Relaxed structures: TiCu

Shear strain was applied to TiCu between [100] and [001]. The strain is the decrease of the right angle between them, in hundredths of a radian. Only the atoms relaxed in the strained cells.

TiCu (P4/nmm), relaxed in TM (VASP):
{"group": "P4/nmm", "origin": 2, "cell": {"a": 3.079, "c": 5.888}, "sites": [["Cu", "2c", 0.25, 0.25, 0.3939], ["Ti", "2c", 0.25, 0.25, 0.8538]]}

TiCu (P4/nmm), relaxed in HISS (our DFT code):
{"group": "P4/nmm", "origin": 2, "cell": {"a": 3.095, "c": 5.899}, "sites": [["Cu", "2c", 0.25, 0.25, 0.3909], ["Ti", "2c", 0.25, 0.25, 0.8567]]}

TiCu (P4/nmm), +1.5% shear strain between [100] and [001], relaxed in r2SCAN (our DFT code):
{"group": "P2_1/m", "cell": {"a": 3.102, "b": 3.102, "c": 5.862, "beta": 90.86}, "sites": [["Cu", "2e", 0.2511, 0.75, 0.3909], ["Ti", "2e", 0.2484, 0.75, 0.8542]]}

TiCu (P4/nmm), +1.5% shear strain between [100] and [001], relaxed in PBEsol (our DFT code):
{"group": "P2_1/m", "cell": {"a": 3.078, "b": 3.078, "c": 5.834, "beta": 90.86}, "sites": [["Cu", "2e", 0.2509, 0.75, 0.3905], ["Ti", "2e", 0.2487, 0.75, 0.8549]]}

TiCu (P4/nmm), +1.5% shear strain between [100] and [001], relaxed in TM (VASP):
{"group": "P2_1/m", "cell": {"a": 3.079, "b": 3.079, "c": 5.884, "beta": 90.86}, "sites": [["Cu", "2e", 0.2502, 0.75, 0.3935], ["Ti", "2e", 0.2487, 0.75, 0.8539]]}

TiCu (P4/nmm), +1.5% shear strain between [100] and [001], relaxed in HSE06 (our DFT code):
{"group": "P2_1/m", "cell": {"a": 3.109, "b": 3.109, "c": 5.897, "beta": 90.86}, "sites": [["Cu", "2e", 0.2511, 0.75, 0.3906], ["Ti", "2e", 0.248, 0.75, 0.8568]]}

TiCu (P4/nmm), +1.5% shear strain between [100] and [001], relaxed in HISS (our DFT code):
{"group": "P2_1/m", "cell": {"a": 3.095, "b": 3.095, "c": 5.899, "beta": 90.86}, "sites": [["Cu", "2e", 0.2511, 0.75, 0.3909], ["Ti", "2e", 0.2478, 0.75, 0.8567]]}

TiCu (P4/nmm), +3% shear strain between [100] and [001], relaxed in r2SCAN (our DFT code):
{"group": "P2_1/m", "cell": {"a": 3.102, "b": 3.102, "c": 5.863, "beta": 91.72}, "sites": [["Cu", "2e", 0.2521, 0.75, 0.3909], ["Ti", "2e", 0.2468, 0.75, 0.8541]]}

TiCu (P4/nmm), +3% shear strain between [100] and [001], relaxed in PBEsol (our DFT code):
{"group": "P2_1/m", "cell": {"a": 3.078, "b": 3.078, "c": 5.834, "beta": 91.72}, "sites": [["Cu", "2e", 0.2517, 0.75, 0.3904], ["Ti", "2e", 0.2474, 0.75, 0.8549]]}

TiCu (P4/nmm), +3% shear strain between [100] and [001], relaxed in TM (VASP):
{"group": "P2_1/m", "cell": {"a": 3.079, "b": 3.079, "c": 5.885, "beta": 91.72}, "sites": [["Cu", "2e", 0.2515, 0.75, 0.3929], ["Ti", "2e", 0.2473, 0.75, 0.8539]]}

TiCu (P4/nmm), +3% shear strain between [100] and [001], relaxed in HSE06 (our DFT code):
{"group": "P2_1/m", "cell": {"a": 3.109, "b": 3.109, "c": 5.898, "beta": 91.72}, "sites": [["Cu", "2e", 0.2522, 0.75, 0.3905], ["Ti", "2e", 0.2461, 0.75, 0.8568]]}

TiCu (P4/nmm), +3% shear strain between [100] and [001], relaxed in HISS (our DFT code):
{"group": "P2_1/m", "cell": {"a": 3.095, "b": 3.095, "c": 5.9, "beta": 91.72}, "sites": [["Cu", "2e", 0.2523, 0.75, 0.3909], ["Ti", "2e", 0.2458, 0.75, 0.8568]]}

TiCu (P4/nmm), +4.5% shear strain between [100] and [001], relaxed in r2SCAN (our DFT code):
{"group": "P2_1/m", "cell": {"a": 3.103, "b": 3.102, "c": 5.863, "beta": 92.58}, "sites": [["Cu", "2e", 0.2533, 0.75, 0.3908], ["Ti", "2e", 0.2453, 0.75, 0.8541]]}

TiCu (P4/nmm), +4.5% shear strain between [100] and [001], relaxed in PBEsol (our DFT code):
{"group": "P2_1/m", "cell": {"a": 3.079, "b": 3.078, "c": 5.835, "beta": 92.58}, "sites": [["Cu", "2e", 0.2526, 0.75, 0.3904], ["Ti", "2e", 0.2461, 0.75, 0.8549]]}

TiCu (P4/nmm), +4.5% shear strain between [100] and [001], relaxed in TM (VASP):
{"group": "P2_1/m", "cell": {"a": 3.08, "b": 3.079, "c": 5.886, "beta": 92.58}, "sites": [["Cu", "2e", 0.2526, 0.75, 0.3936], ["Ti", "2e", 0.2458, 0.75, 0.8538]]}

TiCu (P4/nmm), +4.5% shear strain between [100] and [001], relaxed in HSE06 (our DFT code):
{"group": "P2_1/m", "cell": {"a": 3.11, "b": 3.109, "c": 5.899, "beta": 92.58}, "sites": [["Cu", "2e", 0.2534, 0.75, 0.3905], ["Ti", "2e", 0.2442, 0.75, 0.8568]]}

TiCu (P4/nmm), +4.5% shear strain between [100] and [001], relaxed in HISS (our DFT code):
{"group": "P2_1/m", "cell": {"a": 3.096, "b": 3.095, "c": 5.901, "beta": 92.58}, "sites": [["Cu", "2e", 0.2534, 0.75, 0.3909], ["Ti", "2e", 0.2438, 0.75, 0.8568]]}
